Relaxed structures: ZnPo

In ZnPo, every Zn atom was replaced by Cu or Cd. Each began in the structure of ZnPo, and the atoms and the lattice relaxed within its symmetry.

ZnPo (F-43m), relaxed in B3LYP (our DFT code):
{"group": "F-43m", "cell": {"a": 6.451}, "sites": [["Po", "4a", 0, 0, 0], ["Zn", "4d", 0.25, 0.25, 0.75]]}

ZnPo (F-43m), relaxed in optB88-vdW (CP2K):
{"group": "F-43m", "cell": {"a": 6.435}, "sites": [["Po", "4a", 0, 0, 0], ["Zn", "4d", 0.25, 0.25, 0.75]]}

CuPo (F-43m), relaxed in PBEsol (our DFT code):
{"group": "F-43m", "cell": {"a": 5.991}, "sites": [["Cu", "4d", 0.25, 0.25, 0.75], ["Po", "4a", 0, 0, 0]]}

CuPo (F-43m), relaxed in PBEsol+SOC (VASP):
{"group": "F-43m", "cell": {"a": 6.024}, "sites": [["Cu", "4d", 0.25, 0.25, 0.75], ["Po", "4a", 0, 0, 0]]}

CuPo (F-43m), relaxed in r2SCAN+SOC (our DFT code):
{"group": "F-43m", "cell": {"a": 6.079}, "sites": [["Cu", "4d", 0.25, 0.25, 0.75], ["Po", "4a", 0, 0, 0]]}

CuPo (F-43m), relaxed in HSE06 (our DFT code):
{"group": "F-43m", "cell": {"a": 6.063}, "sites": [["Cu", "4d", 0.25, 0.25, 0.75], ["Po", "4a", 0, 0, 0]]}

CuPo (F-43m), relaxed in optB88-vdW (CP2K):
{"group": "F-43m", "cell": {"a": 6.183}, "sites": [["Cu", "4d", 0.25, 0.25, 0.75], ["Po", "4a", 0, 0, 0]]}

CdPo (F-43m), relaxed in PBEsol+SOC (VASP):
{"group": "F-43m", "cell": {"a": 6.727}, "sites": [["Cd", "4d", 0.25, 0.25, 0.75], ["Po", "4a", 0, 0, 0]]}

CdPo (F-43m), relaxed in HSE06 (our DFT code):
{"group": "F-43m", "cell": {"a": 6.756}, "sites": [["Cd", "4d", 0.25, 0.25, 0.75], ["Po", "4a", 0, 0, 0]]}

CdPo (F-43m), relaxed in optB88-vdW (CP2K):
{"group": "F-43m", "cell": {"a": 6.859}, "sites": [["Cd", "4d", 0.25, 0.25, 0.75], ["Po", "4a", 0, 0, 0]]}
